Trigonal TaReSe3Te from first principles

TaReSe3Te was derived from TaWSe3Te (P3m1; itself made from WSe2 by substitution) by replacing W by Re.

How was it computed?
The DFT code relaxed the cell in rVV10, with the DFT code's soft PAW datasets, plane waves to 420 eV, Gaussian smearing of 0.1 eV. That geometry also served for r2SCAN+rVV10.

Computing times, on virtual CPUs of a shared Intel Xeon (Granite Rapids) server
Method | k-points | One run
rVV10 | 13×13×3 | 3.3 min on 2 CPUs
r2SCAN+rVV10 | 13×13×3 | 5.8 min on 1 CPU
One run is the wall time to compute the 6-atom cell from scratch, at fixed geometry with those k-points, plus any analysis of its bands, orbitals and charges, which differs between methods.

A machine-learned potential finds that this structure, once disturbed, distorts and gains at least 41 meV per atom. The density of states is a broadened average over interpolated bands, and can be 20% or more from the value at the Fermi level itself. The spins were started parallel, and another order may lie lower. The geometry comes from the rVV10 functional, which tends to make lattice constants too large, by up to about 3%.

Where are the atoms?
The crystal is trigonal (P3m1). Its primitive cell in fractional coordinates:
a, b, c = 3.521, 3.521, 12.9 Å; α, β, γ = 90°, 90°, 120°
Se 0.6667 0.3333 0.617
Se 0.3333 0.6667 0.3801
Se 0.6667 0.3333 0.8774
Te 0.3333 0.6667 0.1184
Ta 0.3333 0.6667 0.7472
Re 0.6667 0.3333 0.2599

What does the calculation predict?
Property | rVV10 | r2SCAN+rVV10
Formation energy (eV/atom) | −0.320 | n/a
Spin moment per atom (μB) | 0.05 | 0.12
Volume per atom (Å³) | 23.08 | n/a
Density of states at E_F (states/eV per atom) | 0.76 | 0.62

It has no band gap in rVV10, and the states at the Fermi level are mainly Re d and Ta d.